Relaxed structures: Ba5Ta4O15

In Ba5Ta4O15, one Ta atom in 4 (3-fold site) was replaced by Cd or In. All runs used one cell of 24 atoms, in which the atoms and the lattice relaxed.

Ba5Ta4O15 (P-3m1), relaxed in r2SCAN+rVV10 (our DFT code):
{"group": "P-3m1", "cell": {"a": 5.78, "c": 11.784}, "sites": [["Ba", "1a", 0, 0, 0], ["Ba", "2d", "1/3", "2/3", 0.2118], ["Ba", "2d", "1/3", "2/3", 0.5687], ["O", "3e", 0, 0.5, 0], ["O", "6i", 0.164, 0.328, 0.387], ["O", "6i", 0.1685, 0.3371, 0.8087], ["Ta", "2c", 0, 0, 0.3146], ["Ta", "2d", "1/3", "2/3", 0.8959]]}

Ba5Ta4O15 (P-3m1), relaxed in SCAN0 (VASP):
{"group": "P-3m1", "cell": {"a": 5.762, "c": 11.781}, "sites": [["Ba", "1a", 0, 0, 0], ["Ba", "2d", "1/3", "2/3", 0.2111], ["Ba", "2d", "1/3", "2/3", 0.5676], ["O", "3e", 0, 0.5, 0], ["O", "6i", 0.1631, 0.3262, 0.3857], ["O", "6i", 0.1692, 0.3383, 0.8096], ["Ta", "2c", 0, 0, 0.3138], ["Ta", "2d", "1/3", "2/3", 0.8961]]}

Cd substituting for Ta (3-fold site) in Ba5Ta4O15 (P-3m1), 1 in 4, spin-polarized, relaxed in r2SCAN (our DFT code):
24
Lattice="5.8068 0 0 -2.9034 5.0288 0 0 0 12.0833" pbc="T T T"
Ta 2.903 1.676 1.223
O 1.506 0.87 2.209
O 4.301 0.87 2.209
O 2.903 3.29 2.209
Ba 0 3.353 2.4
Cd 0 0 3.65
O 0 2.023 4.805
O -1.151 4.017 4.805
O 1.151 4.017 4.805
Ba 2.903 1.676 5.342
Ba 0 3.353 7.18
O 1.417 0.818 7.438
O 4.389 0.818 7.438
O 2.903 3.392 7.438
Ta 0 0 8.323
Ba 2.903 1.676 9.562
O 0 1.7 9.741
O -1.431 4.179 9.741
O 1.431 4.179 9.741
Ta 0 3.353 10.829
O -1.438 2.523 12.005
O 1.438 2.523 12.005
O 0 5.013 12.005
Ba 0 0 12.064

Cd substituting for Ta (3-fold site) in Ba5Ta4O15 (P-3m1), 1 in 4, spin-polarized, relaxed in PBEsol (our DFT code):
24
Lattice="5.7699 0 0 -2.8849 4.9969 0 0 0 11.9592" pbc="T T T"
Ta 2.885 1.666 1.219
O 1.485 0.857 2.201
O 4.285 0.857 2.201
O 2.885 3.282 2.201
Ba 0 3.331 2.402
Cd 0 0 3.665
O 0 1.999 4.768
O -1.154 3.997 4.768
O 1.154 3.997 4.768
Ba 2.885 1.666 5.272
Ba 0 3.331 7.093
O 1.422 0.821 7.336
O 4.348 0.821 7.336
O 2.885 3.355 7.336
Ta 0 0 8.224
Ba 2.885 1.666 9.447
O 0 1.68 9.627
O -1.43 4.157 9.627
O 1.43 4.157 9.627
Ta 0 3.331 10.716
O -1.432 2.505 11.881
O 1.432 2.505 11.881
O 0 4.985 11.881
Ba 0 0 11.952

Cd substituting for Ta (3-fold site) in Ba5Ta4O15 (P-3m1), 1 in 4, spin-polarized, relaxed in r2SCAN+rVV10 (our DFT code):
24
Lattice="5.7871 0 0 -2.8935 5.0117 0 0 0 11.9903" pbc="T T T"
Ta 2.894 1.671 1.224
O 1.498 0.865 2.212
O 4.289 0.865 2.212
O 2.894 3.282 2.212
Ba 0 3.341 2.388
Cd 0 0 3.654
O 0 2.016 4.775
O -1.148 4.004 4.775
O 1.148 4.004 4.775
Ba 2.894 1.671 5.262
Ba 0 3.341 7.125
O 1.418 0.819 7.36
O 4.369 0.819 7.36
O 2.894 3.374 7.36
Ta 0 0 8.242
Ba 2.894 1.671 9.478
O 0 1.691 9.659
O -1.429 4.166 9.659
O 1.429 4.166 9.659
Ta 0 3.341 10.743
O -1.434 2.513 11.917
O 1.434 2.513 11.917
O 0 4.998 11.917
Ba 0 0 11.979

Cd substituting for Ta (3-fold site) in Ba5Ta4O15 (P-3m1), 1 in 4, spin-polarized, relaxed in HSE06 (VASP):
24
Lattice="5.7975 0 0 -2.8988 5.0208 0 0 0 12.1477" pbc="T T T"
Ta 2.899 1.674 1.21
O 1.503 0.868 2.191
O 4.294 0.868 2.191
O 2.899 3.285 2.191
Ba 0 3.347 2.406
Cd 0 0 3.631
O 0 2.065 4.827
O -1.11 3.988 4.827
O 1.11 3.988 4.827
Ba 2.899 1.674 5.445
Ba 0 3.347 7.23
O 1.414 0.816 7.502
O 4.383 0.816 7.502
O 2.899 3.388 7.502
Ta 0 0 8.395
Ba 2.899 1.674 9.617
O 0 1.698 9.799
O -1.429 4.172 9.799
O 1.429 4.172 9.799
Ta 0 3.347 10.89
Ba 0 0 12.122
O -1.434 2.519 12.056
O 1.434 2.519 12.056
O 0 5.004 12.056

In substituting for Ta (3-fold site) in Ba5Ta4O15 (P-3m1), 1 in 4, spin-polarized, relaxed in r2SCAN (our DFT code):
24
Lattice="5.7981 0 0 -2.899 5.0213 0 0 0 12.0994" pbc="T T T"
Ta 2.899 1.674 1.196
O 1.492 0.861 2.221
O 4.306 0.861 2.221
O 2.899 3.299 2.221
Ba 0 3.348 2.488
In 0 0 3.571
O 0 1.736 4.788
O -1.395 4.153 4.788
O 1.395 4.153 4.788
Ba 2.899 1.674 5.293
Ba 0 3.348 7.011
O 1.421 0.821 7.484
O 4.377 0.821 7.484
O 2.899 3.38 7.484
Ta 0 0 8.337
Ba 2.899 1.674 9.551
O 0 1.696 9.797
O -1.43 4.173 9.797
O 1.43 4.173 9.797
Ta 0 3.348 10.834
Ba 0 0 12.056
O -1.441 2.516 12.062
O 1.441 2.516 12.062
O 0 5.012 12.062

In substituting for Ta (3-fold site) in Ba5Ta4O15 (P-3m1), 1 in 4, spin-polarized, relaxed in PBEsol (our DFT code):
24
Lattice="5.7619 0 0 -2.8809 4.9899 0 0 0 11.9622" pbc="T T T"
Ta 2.881 1.663 1.202
O 1.473 0.851 2.218
O 4.288 0.851 2.218
O 2.881 3.289 2.218
Ba 0 3.327 2.477
In 0 0 3.607
O 0 1.8 4.726
O -1.322 4.09 4.726
O 1.322 4.09 4.726
Ba 2.881 1.663 5.246
Ba 0 3.327 6.931
O 1.424 0.822 7.368
O 4.338 0.822 7.368
O 2.881 3.345 7.368
Ta 0 0 8.232
Ba 2.881 1.663 9.435
O 0 1.675 9.667
O -1.431 4.153 9.667
O 1.431 4.153 9.667
Ta 0 3.327 10.714
Ba 0 0 11.934
O -1.435 2.498 11.919
O 1.435 2.498 11.919
O 0 4.984 11.919

In substituting for Ta (3-fold site) in Ba5Ta4O15 (P-3m1), 1 in 4, spin-polarized, relaxed in r2SCAN+rVV10 (our DFT code):
24
Lattice="5.7792 0 0 -2.8896 5.0049 0 0 0 12.0196" pbc="T T T"
Ta 2.89 1.668 1.194
O 1.484 0.857 2.219
O 4.295 0.857 2.219
O 2.89 3.291 2.219
Ba 0 3.337 2.478
In 0 0 3.57
O 0 1.742 4.769
O -1.381 4.134 4.769
O 1.381 4.134 4.769
Ba 2.89 1.668 5.242
Ba 0 3.337 6.975
O 1.422 0.821 7.417
O 4.357 0.821 7.417
O 2.89 3.362 7.417
Ta 0 0 8.268
Ba 2.89 1.668 9.482
O 0 1.687 9.722
O -1.429 4.162 9.722
O 1.429 4.162 9.722
Ta 0 3.337 10.76
Ba 0 0 11.979
O -1.436 2.507 11.983
O 1.436 2.507 11.983
O 0 4.995 11.983
